Cs2GeBrI5 (I4mm)

This crystal was built from Cs2SnBrI5 (I4mm; itself made from Cs2SnI6 by substitution) by replacing Sn by Ge.

The DFT code relaxed the cell in LDA, with the DFT code's soft PAW datasets, plane waves to 420 eV, Gaussian smearing of 0.1 eV. A copy was also relaxed with the machine-learned potential PET-OMAD-S.

Computing times, on virtual CPUs of a shared Intel Xeon (Granite Rapids) server
Method | k-points | One run
LDA | 6×6×6 | 3.7 min on 1 CPU
HSEsol | 3×3×3 | 3.5 min on 2 CPUs
PET-OMAD-S | n/a | under 1 s on 1 CPU
One run is the wall time to compute the 9-atom cell from scratch, at fixed geometry with those k-points, plus any analysis of its bands, orbitals and charges, which differs between methods.

The formation energy's elemental references include the Br2 molecule and the I2 molecule.

Formation energy (eV/atom): LDA gives −1.212, PET-OMAD-S gives −1.010
Volume per atom (Å³): LDA gives 36.66, PET-OMAD-S gives 39.08
Bulk modulus (GPa): LDA gives 18, PET-OMAD-S gives 11
Shear modulus (GPa): LDA gives 7, PET-OMAD-S gives 5
Highest TO phonon at Γ (cm⁻¹): LDA gives 185, PET-OMAD-S gives 179

It has no band gap in LDA.

At 0 K, LDA finds no imaginary vibration at the zone centre.

Tetragonal, I4mm (No. 107), with a = 7.686 Å, c = 11.169 Å
Br 2a (0, 0, 0.7715)
Ge 2a (0, 0, 0.9970)
I 8c (0.249, 0.249, 0.4976), 2a (0, 0, 0.2438)
Cs 4b (0, 1/2, 0.2486)

Ge has 1 Br at 2.52 and 5 I at 2.73 to 2.76 Å.